Relaxed structures: SrCaRu2Ge2

One point defect at a time was put into SrCaRu2Ge2: Ca vacancy; Ca-on-Sr antisite; Ru interstitial. The perfect cell has 24 atoms. Its lattice was held, and the atoms relaxed.

SrCaRu2Ge2 (P4mm), relaxed in PBEsol (VASP):
{"group": "P4mm", "cell": {"a": 4.316, "c": 6.909}, "sites": [["Ca", "1b", 0.5, 0.5, 0.6293], ["Ge", "1a", 0, 0, 0.5049], ["Ge", "1b", 0.5, 0.5, 0.1554], ["Ru", "2c", 0, 0.5, 0.3326], ["Sr", "1a", 0, 0, 0.0025]]}

SrCaRu2Ge2 (P4mm), relaxed in N12 (VASP):
{"group": "P4mm", "cell": {"a": 4.305, "c": 6.975}, "sites": [["Ca", "1b", 0.5, 0.5, 0.6303], ["Ge", "1a", 0, 0, 0.5017], ["Ge", "1b", 0.5, 0.5, 0.1589], ["Ru", "2c", 0, 0.5, 0.3323], ["Sr", "1a", 0, 0, 0.0016]]}

A neutral Ca vacancy in SrCaRu2Ge2 (P4mm), 24-atom cell, relaxed in r2SCAN (VASP):
{"group": "I4mm", "cell": {"a": 8.711, "c": 13.901}, "sites": [["Ca", "2a", 0, 0, 0.9336], ["Ca", "4b", 0, 0.5, 0.4368], ["Ge", "2a", 0, 0, 0.1622], ["Ge", "2a", 0, 0, 0.6718], ["Ge", "4b", 0, 0.5, 0.1702], ["Ge", "8c", 0.2475, 0.2475, 0.5002], ["Ru", "8d", 0, 0.2476, 0.5843], ["Ru", "8d", 0, 0.249, 0.0825], ["Sr", "8c", 0.2468, 0.2468, 0.2502]]}

A neutral Ca vacancy in SrCaRu2Ge2 (P4mm), 24-atom cell, relaxed in PBEsol (VASP):
{"group": "I4mm", "cell": {"a": 8.633, "c": 13.818}, "sites": [["Ca", "2a", 0, 0, 0.9331], ["Ca", "4b", 0, 0.5, 0.436], ["Ge", "2a", 0, 0, 0.1646], ["Ge", "2a", 0, 0, 0.6735], ["Ge", "4b", 0, 0.5, 0.1715], ["Ge", "8c", 0.2474, 0.2474, 0.4987], ["Ru", "8d", 0, 0.2476, 0.5845], ["Ru", "8d", 0, 0.2493, 0.0827], ["Sr", "8c", 0.247, 0.247, 0.2501]]}

A neutral Ca vacancy in SrCaRu2Ge2 (P4mm), 24-atom cell, relaxed in N12 (VASP):
{"group": "I4mm", "cell": {"a": 8.611, "c": 13.95}, "sites": [["Ca", "2a", 0, 0, 0.9333], ["Ca", "4b", 0, 0.5, 0.4367], ["Ge", "2a", 0, 0, 0.1651], ["Ge", "2a", 0, 0, 0.671], ["Ge", "4b", 0, 0.5, 0.1698], ["Ge", "8c", 0.248, 0.248, 0.5], ["Ru", "8d", 0, 0.2477, 0.5839], ["Ru", "8d", 0, 0.2489, 0.0837], ["Sr", "8c", 0.2492, 0.2492, 0.2495]]}

A neutral Ca-on-Sr antisite in SrCaRu2Ge2 (P4mm), 24-atom cell, relaxed in r2SCAN (VASP):
{"group": "I4mm", "cell": {"a": 8.711, "c": 13.901}, "sites": [["Ca", "2a", 0, 0, 0.9867], ["Ca", "8c", 0.2476, 0.2476, 0.1857], ["Ge", "2a", 0, 0, 0.2489], ["Ge", "2a", 0, 0, 0.7482], ["Ge", "4b", 0, 0.5, 0.2493], ["Ge", "8c", 0.249, 0.249, 0.9219], ["Ru", "8d", 0, 0.2494, 0.8341], ["Ru", "8d", 0, 0.2502, 0.3347], ["Sr", "2a", 0, 0, 0.4991], ["Sr", "4b", 0, 0.5, 0.4993]]}

A neutral Ca-on-Sr antisite in SrCaRu2Ge2 (P4mm), 24-atom cell, relaxed in PBEsol (VASP):
{"group": "I4mm", "cell": {"a": 8.633, "c": 13.818}, "sites": [["Ca", "2a", 0, 0, 0.9874], ["Ca", "8c", 0.2478, 0.2478, 0.185], ["Ge", "2a", 0, 0, 0.2477], ["Ge", "2a", 0, 0, 0.7471], ["Ge", "4b", 0, 0.5, 0.2482], ["Ge", "8c", 0.249, 0.249, 0.9232], ["Ru", "8d", 0, 0.2493, 0.8342], ["Ru", "8d", 0, 0.2501, 0.3348], ["Sr", "2a", 0, 0, 0.4993], ["Sr", "4b", 0, 0.5, 0.4996]]}

A neutral Ca-on-Sr antisite in SrCaRu2Ge2 (P4mm), 24-atom cell, relaxed in N12 (VASP):
{"group": "I4mm", "cell": {"a": 8.611, "c": 13.95}, "sites": [["Ca", "2a", 0, 0, 0.9878], ["Ca", "8c", 0.2477, 0.2477, 0.1846], ["Ge", "2a", 0, 0, 0.2499], ["Ge", "2a", 0, 0, 0.7485], ["Ge", "4b", 0, 0.5, 0.2496], ["Ge", "8c", 0.2488, 0.2488, 0.9214], ["Ru", "8d", 0, 0.2494, 0.8341], ["Ru", "8d", 0, 0.2503, 0.3351], ["Sr", "2a", 0, 0, 0.4999], ["Sr", "4b", 0, 0.5, 0.4999]]}

A neutral Ru interstitial in SrCaRu2Ge2 (P4mm), 24-atom cell, relaxed in r2SCAN (VASP):
25
Lattice="0 8.7107 0 -8.7107 0 0 4.3554 4.3554 6.9504" pbc="T T T"
Ru 0 2.178 1.994
Ca -6.205 2.178 2.499
Ca -2.506 2.178 2.499
Ca -6.484 6.533 2.545
Ca -2.227 6.533 2.545
Ge 0 4.285 3.378
Ge 0 8.782 3.378
Ge -4.355 4.362 3.49
Ge -4.355 8.704 3.49
Ru 0 6.533 4.444
Ru -2.16 4.351 4.625
Ru 2.16 4.351 4.625
Ru -4.355 6.533 4.639
Ru -2.16 8.715 4.625
Ru 2.16 8.715 4.625
Ru -4.355 10.888 4.739
Ru 0 10.888 4.664
Ge -2.132 6.533 5.769
Ge 2.133 6.533 5.769
Ge -2.155 10.888 5.861
Ge 2.155 10.888 5.861
Sr -4.355 4.368 6.932
Sr 0 4.36 6.876
Sr -4.355 8.698 6.932
Sr 0 8.706 6.876

A neutral Ru interstitial in SrCaRu2Ge2 (P4mm), 24-atom cell, relaxed in PBEsol (VASP):
25
Lattice="0 8.6328 0 -8.6328 0 0 4.3164 4.3164 6.9091" pbc="T T T"
Ru 0 2.158 1.928
Ca -6.147 2.158 2.472
Ca -2.485 2.158 2.472
Ca -6.425 6.475 2.532
Ca -2.208 6.475 2.532
Ge 0 4.25 3.333
Ge 0 8.699 3.333
Ge -4.316 4.33 3.462
Ge -4.316 8.619 3.462
Ru 0 6.475 4.43
Ru -2.137 4.313 4.602
Ru 2.137 4.313 4.602
Ru -4.316 6.475 4.638
Ru -2.137 8.636 4.602
Ru 2.137 8.636 4.602
Ru 0 10.791 4.608
Ru -4.316 10.791 4.707
Ge -2.113 6.475 5.773
Ge 2.113 6.475 5.773
Ge -2.128 10.791 5.838
Ge 2.128 10.791 5.838
Sr 0 4.31 6.843
Sr 0 8.64 6.843
Sr -4.316 8.647 6.889
Sr -4.316 12.935 6.889

A neutral Ru interstitial in SrCaRu2Ge2 (P4mm), 24-atom cell, relaxed in N12 (VASP):
25
Lattice="0 8.6106 0 -8.6106 0 0 4.3053 4.3053 6.975" pbc="T T T"
Ru 0 2.153 1.924
Ca -6.127 2.153 2.51
Ca -2.484 2.153 2.51
Ca -6.404 6.458 2.558
Ca -2.207 6.458 2.558
Ge 0 4.242 3.359
Ge 0 8.674 3.359
Ge -4.305 4.329 3.524
Ge -4.305 8.587 3.524
Ru 0 6.458 4.484
Ru -2.127 4.303 4.645
Ru 2.127 4.303 4.645
Ru -2.127 8.613 4.645
Ru 2.127 8.613 4.645
Ru 0 10.763 4.627
Ru -4.305 6.458 4.715
Ru -4.305 10.763 4.743
Ge -2.105 6.458 5.824
Ge 2.105 6.458 5.824
Ge -2.115 10.763 5.86
Ge 2.115 10.763 5.86
Sr 0 4.295 6.914
Sr 0 8.621 6.914
Sr -4.305 8.648 6.955
Sr -4.305 12.879 6.955
